Crystal record: Al4SbAs3 (P-43m)

This crystal was modelled from GaSb (F-43m) by replacing Ga by Al, then replacing 75% of the Sb by As in an ordered pattern.

VASP relaxed the cell in PBE, with PBE PAW potentials (Al, As, Sb), a 370 eV cutoff, Gaussian smearing of 0.02 eV. That geometry also served for the hybrid PBE0@PBE (GPAW). A copy was also relaxed with the machine-learned potential PET-OMat-S+D3(BJ).

Computing times, on virtual CPUs of a shared server
Method | k-points | One run
PBE (VASP) | 5×5×5 | not given
rSCAN (GPAW) | 5×5×5 | 46 s on 2 CPUs
PBE0@PBE (GPAW) | 3×3×3 | 31 s on 2 CPUs
PET-OMat-S+D3(BJ) | n/a | under 1 s on 1 CPU
One run is the wall time to compute the 8-atom cell from scratch, at fixed geometry with those k-points, plus any analysis of its bands, orbitals and charges, which differs between methods.

The crystal is cubic (P-43m). Its primitive cell in extended XYZ format, in Å:
8
Lattice="5.8588 0 0 0 -5.8588 0 0 0 -5.8588" pbc="T T T"
Al 0.053 -0.053 -5.806
Al 0.053 -2.876 -2.983
Al 2.876 -0.053 -2.983
Al 2.876 -2.876 -5.806
As 1.465 -4.394 -4.394
As 1.465 -1.465 -1.465
As 4.394 -1.465 -4.394
Sb 4.394 -4.394 -1.465

Al has 3 As at 2.51 and 1 Sb at 2.63 Å.

Property | Method and value
Band gap (eV) | PBE gives 0.72, PBE0@PBE gives 1.95
Formation energy (eV/atom) | PBE gives −0.381, PET-OMat-S+D3(BJ) gives −0.297
Volume per atom (Å³) | PBE gives 25.14, PET-OMat-S+D3(BJ) gives 24.30
Bulk modulus (GPa) | PBE gives 62, PET-OMat-S+D3(BJ) gives 67
Harmonic-mean electron mass (m_e) | PBE gives 0.130
Harmonic-mean hole mass (m_e) | PBE gives 0.19

In PBE the gap is direct in this ordered cell; the valence edge is mainly As p and Sb p.

At 0 K, PBE finds no imaginary vibration at the zone centre. Its PBE energy of mixing from AlSb and AlAs in the F-43m structure is +28 meV/atom.